Relaxed structures: HfPt2Se6

In HfPt2Se6, every Pt atom was replaced by Mo or Sn. Each began in the structure of HfPt2Se6, and the atoms and the lattice relaxed within its symmetry.

HfPt2Se6 (P-3m1), relaxed in rev-vdW-DF2 (VASP):
{"group": "P-3m1", "cell": {"a": 3.751, "c": 16.507}, "sites": [["Hf", "1a", 0, 0, 0], ["Pt", "2c", 0, 0, 0.3471], ["Se", "2d", "1/3", "2/3", 0.2674], ["Se", "2d", "1/3", "2/3", 0.5742], ["Se", "2d", "1/3", "2/3", 0.9042]]}

HfSn2Se6 (P-3m1), relaxed in rev-vdW-DF2 (VASP):
{"group": "P-3m1", "cell": {"a": 3.817, "c": 18.484}, "sites": [["Hf", "1a", 0, 0, 0], ["Se", "2d", "1/3", "2/3", 0.2461], ["Se", "2d", "1/3", "2/3", 0.5792], ["Se", "2d", "1/3", "2/3", 0.9163], ["Sn", "2c", 0, 0, 0.3334]]}

HfSn2Se6 (P-3m1), held on the lattice of HfPt2Se6, relaxed in rev-vdW-DF2 (VASP):
{"group": "P-3m1", "cell": {"a": 3.751, "c": 16.502}, "sites": [["Hf", "1a", 0, 0, 0], ["Se", "2d", "1/3", "2/3", 0.2391], ["Se", "2d", "1/3", "2/3", 0.5685], ["Se", "2d", "1/3", "2/3", 0.9071], ["Sn", "2c", 0, 0, 0.3348]]}
